Relaxed structures: Mg2HgZn2Te5

One point defect at a time was put into Mg2HgZn2Te5: Mg-on-Te antisite (site 1 of 5); Te vacancy (site 4 of 5); Mg interstitial. The perfect cell has 30 atoms. Its lattice was held, and the atoms relaxed.

Mg2HgZn2Te5 (Cm), relaxed in PBE (VASP):
{"group": "Cm", "cell": {"a": 7.837, "b": 4.524, "c": 18.753, "beta": 98.01}, "sites": [["Hg", "2a", 0.4018, 0.5, 0.7059], ["Mg", "2a", 0.2002, 0.5, 0.1008], ["Mg", "2a", 0.4979, 0, 0.4945], ["Te", "2a", 0.0486, 0.5, 0.6461], ["Te", "2a", 0.1471, 0, 0.4419], ["Te", "2a", 0.2511, 0.5, 0.2527], ["Te", "2a", 0.3493, 0, 0.0479], ["Te", "2a", 0.4532, 0.5, 0.8594], ["Zn", "2a", 0.0995, 0, 0.2977], ["Zn", "2a", 0.3013, 0, 0.9031]]}

A neutral Mg-on-Te antisite (site 1 of 5) in Mg2HgZn2Te5 (Cm), 30-atom cell, relaxed in PBE (VASP):
30
Lattice="6.7866 3.9183 0 -6.7866 3.9183 0 0 -2.6122 18.5704" pbc="T T T"
Te 2.262 6.294 0.58
Te -0.006 2.457 0.98
Te -2.257 6.375 0.98
Mg -4.524 4.948 1.841
Mg -2.319 1.185 1.893
Mg 0.056 5.103 1.893
Te -2.273 1.23 4.685
Te 2.262 1.207 4.66
Te 0.011 5.148 4.685
Zn 0.004 -0.079 5.543
Zn -2.266 3.84 5.543
Zn 2.262 3.848 5.533
Te -0.022 -0.06 8.203
Te -2.24 3.858 8.203
Te 2.262 3.923 8.191
Mg 0.048 2.559 9.192
Mg 4.477 2.559 9.192
Mg -4.524 2.621 9.271
Te 0.252 2.489 11.998
Te 4.273 2.489 11.998
Te -4.524 3.045 12.051
Hg -2.315 1.363 12.293
Hg 0.053 5.281 12.293
Hg 2.262 2.654 14.409
Te -2.127 1.412 15.737
Te -0.135 5.33 15.737
Zn -4.524 0.524 16.484
Mg 2.262 1.016 16.75
Zn -0.346 -0.168 16.906
Zn -1.916 3.75 16.906

A neutral Te vacancy (site 4 of 5) in Mg2HgZn2Te5 (Cm), 30-atom cell, relaxed in PBE (VASP):
29
Lattice="6.7866 3.9183 0 -6.7866 3.9183 0 0 -2.6122 18.5704" pbc="T T T"
Te 0.045 2.842 0.892
Te 4.479 2.842 0.892
Te -4.524 2.973 1.083
Mg -2.219 1.546 1.832
Mg -0.043 5.464 1.832
Mg 2.262 1.725 2.224
Te -2.292 1.266 4.64
Te 0.03 5.184 4.64
Zn 2.262 3.02 4.73
Zn -0.634 -0.394 5.766
Zn -1.629 3.525 5.766
Te 2.262 3.631 7.861
Te -0.006 -0.161 8.29
Te -2.257 3.757 8.29
Mg -4.524 2.242 9.043
Mg 0.107 2.517 9.21
Mg 4.418 2.517 9.21
Te -4.524 2.664 11.898
Te -0.01 2.642 12.021
Te 4.535 2.642 12.021
Hg -2.323 1.364 13.116
Hg 2.262 1.373 13.132
Hg 0.06 5.282 13.116
Te -2.263 1.438 15.982
Te 2.262 1.48 15.994
Te 0.001 5.356 15.982
Zn 0.025 0.138 16.779
Zn -2.288 4.057 16.779
Zn 2.262 4.126 16.914

A neutral Mg interstitial in Mg2HgZn2Te5 (Cm), 30-atom cell, relaxed in PBE (VASP):
31
Lattice="6.7866 3.9183 0 -6.7866 3.9183 0 0 -2.6122 18.5704" pbc="T T T"
Te 2.086 6.43 0.844
Te -0.207 2.511 0.854
Te 4.279 2.463 1.051
Mg -0.151 5.119 1.845
Mg -2.453 1.204 1.864
Mg 1.993 1.169 1.912
Te -0.018 5.193 4.635
Te -2.332 1.237 4.658
Te 2.159 1.249 4.692
Zn -2.288 3.884 5.353
Zn -0.078 -0.052 5.541
Zn 2.206 3.861 5.524
Te -2.263 3.889 7.98
Te -0.081 -0.058 8.22
Te 2.223 3.843 8.207
Mg -4.524 2.588 9.03
Mg 4.464 2.48 9.209
Mg -0.095 2.582 9.158
Te -3.28 3.382 11.408
Te 0.453 2.791 11.946
Te 4.853 2.953 11.989
Hg -1.821 1.569 13.199
Hg 2.643 1.57 13.226
Mg -0.681 4.856 13.346
Hg -5.097 2.233 13.524
Te -2.552 1.203 15.949
Te 2.004 1.133 15.97
Te -0.431 4.997 16.123
Zn -0.335 -0.171 16.748
Zn 1.938 3.752 16.74
Zn -2.613 3.73 16.991
